Ag6CoO4 (P63mc)

The starting structure is that of Na6MnO4 (P63mc), with Mn replaced by Co, and Na replaced by Ag.

Method
VASP relaxed the atoms and the lattice in PBE+U, with PBE PAW potentials (O, Co, Ag), a 520 eV cutoff, Gaussian smearing of 0.05 eV, U = 3.32 eV on Co d and 3×3×4 k-points along the computed cell's own vectors. r2SCAN was run once at that geometry, with no U, from the same starting spins. The spins are collinear and spin–orbit coupling is left out, so no moment has an orbital part. An atom's moment is the part within a sphere round it, so the atoms' moments needn't add up to the cell's. In a test, such moments on V to Ni lay typically 0.2 to 0.4 μB from measured ordered moments. In a test, a search of spin orders like the one below ended with antiparallel spins for three in four known antiferromagnets, and with parallel ones for seven in eight ferromagnets.

Computing times, on virtual CPUs of a shared Intel Xeon server
Method | k-points | Work | Runs | Total CPU time
PBE+U (VASP) | 3×3×4 | 1 cell of 22 atoms, relaxed | 7 | 2.7 h
r2SCAN (VASP) | 3×3×4 | 1 cell of 22 atoms, fixed geometry | 1 | 48 min
A total includes any relaxation, mostly from another method's geometry, and further runs for band edges, spin states, other properties or references, whose cells and meshes can differ.

A machine-learned potential finds that the relaxed structure, once disturbed, distorts and gains about 64 meV per atom or more. In a metal, r2SCAN tends to overstate moments. The PBE+U formation energy is against the pure elements, each relaxed by the same method but with no U on Co. It includes the fitted corrections of Wang et al. (2021) that the Materials Project uses: −0.687 eV for each O and −1.638 eV for each Co. In a test on known compounds, such values lay typically 0.05 eV per atom from measured enthalpies, and over 0.18 in one case of ten. It doesn't show whether the crystal is stable against other compounds.

Structure
The crystal is hexagonal (P63mc). Its 22-atom cell in fractional coordinates:
a, b, c = 7.704, 7.704, 6.16 Å; α, β, γ = 90°, 90°, 120°
O 0.6667 0.3333 0.9464
O 0.3333 0.6667 0.4464
O 0.1928 0.8072 0.8799
O 0.3855 0.1928 0.3799
O 0.8072 0.6145 0.3799
O 0.1928 0.3855 0.8799
O 0.6145 0.8072 0.8799
O 0.8072 0.1928 0.3799
Co 0.6667 0.3333 0.2552
Co 0.3333 0.6667 0.7552
Ag 0.5371 0.0742 0.6629
Ag 0.4629 0.5371 0.1629
Ag 0.9258 0.4629 0.6629
Ag 0.5371 0.4629 0.6629
Ag 0.0742 0.5371 0.1629
Ag 0.4629 0.9258 0.1629
Ag 0.1245 0.8755 0.4211
Ag 0.2491 0.1245 0.9211
Ag 0.8755 0.7509 0.9211
Ag 0.8755 0.1245 0.9211
Ag 0.7509 0.8755 0.4211
Ag 0.1245 0.2491 0.4211

Spin moments in μB, in the same order of atoms:
PBE+U: 0.11 0.11 0.06 0.06 0.06 0.06 0.06 0.06 2.60 2.60 0.02 0.02 0.02 0.02 0.02 0.02 0.02 0.02 0.02 0.02 0.02 0.02
r2SCAN: 0.17 0.17 0.10 0.10 0.10 0.10 0.10 0.10 2.62 2.62 0.02 0.02 0.02 0.02 0.02 0.02 0.02 0.02 0.02 0.02 0.02 0.02

Results
Property | Method and value
Net spin moment of the 22-atom cell | PBE+U gives 6.17 μB, r2SCAN gives 6.50 μB
Formation energy | PBE+U gives −0.337 eV/atom
Volume | PBE+U gives 14.39 Å³ per atom

In PBE+U the state given has parallel spins, and no gap or one of under 0.1 eV. Its spins started with sizes of 4 μB on Co. The crystal was first relaxed from a start with parallel spins, and one other pattern of signs was then tried at that geometry. The first state is the one given. The other had antiparallel spins that cancel, and lay 10 meV per atom of Co above it. An order that wasn't tried may lie lower. The relaxation kept the symmetry of the atoms and their starting spins. Any distortions of under 0.02 Å were then averaged out.